BeCdZn2Te4 (P-4m2)

BeCdZn2Te4 was derived from MgCdZn2Te4 (P-4m2; itself made from CdTe by substitution) by replacing Mg by Be.

r2SCAN: meta-GGA DFT (our DFT code), gave the structure
HSE06: hybrid DFT (VASP), at the r2SCAN geometry

Computing times, on virtual CPUs of a shared AMD EPYC server
Method | k-points | One run
r2SCAN (our DFT code) | 5×5×2 | 33 s on 1 CPU
mBJ (VASP) | 5×5×2 | not given
mTASK (VASP) | 5×5×2 | not given
PBE0 (VASP) | 3×3×1 | not given
HSE06 (VASP) | 4×4×2 | not given
One run is the wall time to compute the 8-atom cell from scratch, at fixed geometry with those k-points, plus any analysis of its bands, orbitals and charges, which differs between methods. Semilocal runs correct the energies, forces and stresses of HSE06 (VASP) for a coarse k-mesh, and a single run's time leaves them out.

Spin-orbit coupling is left out of the properties listed below, though the crystal holds Te. For the thermal conductivity, force constants were fitted to randomly displaced supercells, with k-meshes of their own, for the phonons' Boltzmann equation with three-phonon, four-phonon and isotope scattering. The crystal is perfect, ordered and at its 0 K volume, and conduction and scattering by electrons are left out. With r2SCAN or PBEsol, half of about 90 measured crystals came within a fifth and nine in ten within a factor of 2, not counting the softest and most anharmonic, for which no value is given. A random alloy can conduct several times less than an ordered one, and tens of times less if its masses differ widely. A learned potential lacks long-range dipole forces, and is typically 10 to 25% from DFT. The HSE06 k-mesh is coarse, which can put its gap about 0.05 eV off.

Band gap (eV): r2SCAN gives 1.86, HSE06 gives 2.26
Formation energy (eV/atom): r2SCAN gives −0.506
Volume per atom (Å³): r2SCAN gives 28.59
Mean lattice thermal conductivity at 300 K (W/(m K)): r2SCAN gives 6.70

In r2SCAN the gap is direct; the valence edge is mainly Te p; the conduction edge is mainly Zn s and Te s. PBE0 typically makes a semiconductor's gap 0.5 eV too wide. The hybrid PBE0 in the program VASP disagrees on the band gap, giving 2.97 eV. Local-orbital LDA in the program GPAW disagrees on the band gap, giving 1.16 eV.

At 0 K, r2SCAN finds no imaginary vibration at the zone centre.

data_BeCdZn2Te4
_symmetry_space_group_name_H-M 'P-4m2'
_symmetry_Int_Tables_number 115
_cell_length_a 4.298
_cell_length_b 4.298
_cell_length_c 12.378
_cell_angle_alpha 90
_cell_angle_beta 90
_cell_angle_gamma 90
loop_
_atom_site_label
_atom_site_fract_x
_atom_site_fract_y
_atom_site_fract_z
Be1 0.5 0.5 0.5
Zn1 0 0 0.2686
Cd1 0.5 0.5 0
Te1 0 0.5 0.1453
Te2 0.5 0 0.3938